Relaxed structures: Cu2HgSnTe4

In Cu2HgSnTe4, one Sn atom in 4 was replaced by Ti or As. All runs used one cell of 32 atoms, in which the atoms and the lattice relaxed.

Cu2HgSnTe4 (I-42m), relaxed in HISS+SOC:
{"group": "I-42m", "cell": {"a": 6.234, "c": 12.327}, "sites": [["Cu", "4d", 0, 0.5, 0.25], ["Hg", "2a", 0, 0, 0], ["Sn", "2b", 0, 0, 0.5], ["Te", "8i", 0.2463, 0.2463, 0.3617]]}

Ti substituting for Sn in Cu2HgSnTe4 (I-42m), 1 in 4, relaxed in r2SCAN:
{"group": "I-4m2", "cell": {"a": 8.825, "c": 24.594}, "sites": [["Cu", "16j", 0.2486, 0.2492, 0.3757], ["Hg", "4e", 0, 0, 0.2481], ["Hg", "4f", 0, 0.5, 0.0014], ["Sn", "2a", 0, 0, 0], ["Sn", "2c", 0, 0.5, 0.25], ["Sn", "2d", 0, 0.5, 0.75], ["Te", "8i", 0, 0.2344, 0.4327], ["Te", "8i", 0, 0.248, 0.9291], ["Te", "8i", 0, 0.2512, 0.6792], ["Te", "8i", 0, 0.2547, 0.1776], ["Ti", "2b", 0, 0, 0.5]]}

Ti substituting for Sn in Cu2HgSnTe4 (I-42m), 1 in 4, relaxed in PBEsol:
{"group": "I-4m2", "cell": {"a": 8.737, "c": 24.405}, "sites": [["Cu", "16j", 0.2486, 0.2493, 0.3758], ["Hg", "4e", 0, 0, 0.2483], ["Hg", "4f", 0, 0.5, 0.002], ["Sn", "2a", 0, 0, 0], ["Sn", "2c", 0, 0.5, 0.25], ["Sn", "2d", 0, 0.5, 0.75], ["Te", "8i", 0, 0.2344, 0.4321], ["Te", "8i", 0, 0.2493, 0.6784], ["Te", "8i", 0, 0.2501, 0.9286], ["Te", "8i", 0, 0.2523, 0.1769], ["Ti", "2b", 0, 0, 0.5]]}

Ti substituting for Sn in Cu2HgSnTe4 (I-42m), 1 in 4, relaxed in r2SCAN+D3(BJ)-ATM:
{"group": "I-4m2", "cell": {"a": 8.779, "c": 24.481}, "sites": [["Cu", "16j", 0.2485, 0.2492, 0.3757], ["Hg", "4e", 0, 0, 0.2481], ["Hg", "4f", 0, 0.5, 0.0015], ["Sn", "2a", 0, 0, 0], ["Sn", "2c", 0, 0.5, 0.25], ["Sn", "2d", 0, 0.5, 0.75], ["Te", "8i", 0, 0.2347, 0.4325], ["Te", "8i", 0, 0.2484, 0.929], ["Te", "8i", 0, 0.2509, 0.6791], ["Te", "8i", 0, 0.2545, 0.1775], ["Ti", "2b", 0, 0, 0.5]]}

Ti substituting for Sn in Cu2HgSnTe4 (I-42m), 1 in 4, relaxed in HSE06:
{"group": "I-4m2", "cell": {"a": 8.852, "c": 24.62}, "sites": [["Cu", "16j", 0.2484, 0.2494, 0.3755], ["Hg", "4e", 0, 0, 0.2485], ["Hg", "4f", 0, 0.5, 0.0002], ["Sn", "2a", 0, 0, 0], ["Sn", "2c", 0, 0.5, 0.25], ["Sn", "2d", 0, 0.5, 0.75], ["Te", "8i", 0, 0.2342, 0.434], ["Te", "8i", 0, 0.2461, 0.93], ["Te", "8i", 0, 0.2525, 0.6803], ["Te", "8i", 0, 0.2555, 0.1791], ["Ti", "2b", 0, 0, 0.5]]}

Ti substituting for Sn in Cu2HgSnTe4 (I-42m), 1 in 4, relaxed in HISS+SOC:
{"group": "I-4m2", "cell": {"a": 8.793, "c": 24.585}, "sites": [["Cu", "16j", 0.2486, 0.2495, 0.3754], ["Hg", "4e", 0, 0, 0.2487], ["Hg", "4f", 0, 0.5, 0.0002], ["Sn", "2a", 0, 0, 0], ["Sn", "2c", 0, 0.5, 0.25], ["Sn", "2d", 0, 0.5, 0.75], ["Te", "8i", 0, 0.2358, 0.4343], ["Te", "8i", 0, 0.2467, 0.9307], ["Te", "8i", 0, 0.2521, 0.681], ["Te", "8i", 0, 0.2547, 0.1799], ["Ti", "2b", 0, 0, 0.5]]}

As substituting for Sn in Cu2HgSnTe4 (I-42m), 1 in 4, relaxed in r2SCAN:
{"group": "I-4m2", "cell": {"a": 8.845, "c": 24.594}, "sites": [["As", "2b", 0, 0, 0.5], ["Cu", "16j", 0.2479, 0.2484, 0.3759], ["Hg", "4e", 0, 0, 0.2481], ["Hg", "4f", 0, 0.5, 0.0015], ["Sn", "2a", 0, 0, 0], ["Sn", "2c", 0, 0.5, 0.25], ["Sn", "2d", 0, 0.5, 0.75], ["Te", "8i", 0, 0.2422, 0.43], ["Te", "8i", 0, 0.2482, 0.929], ["Te", "8i", 0, 0.2515, 0.6793], ["Te", "8i", 0, 0.2549, 0.1774]]}

As substituting for Sn in Cu2HgSnTe4 (I-42m), 1 in 4, relaxed in PBEsol:
{"group": "I-4m2", "cell": {"a": 8.764, "c": 24.388}, "sites": [["As", "2b", 0, 0, 0.5], ["Cu", "16j", 0.248, 0.2481, 0.6241], ["Hg", "4e", 0, 0, 0.2478], ["Hg", "4f", 0, 0.5, 0.0015], ["Sn", "2a", 0, 0, 0], ["Sn", "2c", 0, 0.5, 0.25], ["Sn", "2d", 0, 0.5, 0.75], ["Te", "8i", 0, 0.2431, 0.4296], ["Te", "8i", 0, 0.2489, 0.6786], ["Te", "8i", 0, 0.2501, 0.9283], ["Te", "8i", 0, 0.253, 0.1764]]}

As substituting for Sn in Cu2HgSnTe4 (I-42m), 1 in 4, relaxed in r2SCAN+D3(BJ)-ATM:
{"group": "I-4m2", "cell": {"a": 8.801, "c": 24.473}, "sites": [["As", "2b", 0, 0, 0.5], ["Cu", "16j", 0.2479, 0.2483, 0.3759], ["Hg", "4e", 0, 0, 0.248], ["Hg", "4f", 0, 0.5, 0.0015], ["Sn", "2a", 0, 0, 0], ["Sn", "2c", 0, 0.5, 0.25], ["Sn", "2d", 0, 0.5, 0.75], ["Te", "8i", 0, 0.2424, 0.43], ["Te", "8i", 0, 0.2485, 0.9289], ["Te", "8i", 0, 0.2512, 0.6792], ["Te", "8i", 0, 0.2548, 0.1773]]}

As substituting for Sn in Cu2HgSnTe4 (I-42m), 1 in 4, relaxed in HSE06:
{"group": "I-4m2", "cell": {"a": 8.863, "c": 24.638}, "sites": [["As", "2b", 0, 0, 0.5], ["Cu", "16j", 0.2476, 0.2484, 0.3759], ["Hg", "4e", 0, 0, 0.2483], ["Hg", "4f", 0, 0.5, 0.0005], ["Sn", "2a", 0, 0, 0], ["Sn", "2c", 0, 0.5, 0.25], ["Sn", "2d", 0, 0.5, 0.75], ["Te", "8i", 0, 0.2425, 0.4317], ["Te", "8i", 0, 0.2465, 0.93], ["Te", "8i", 0, 0.2531, 0.6804], ["Te", "8i", 0, 0.2561, 0.179]]}
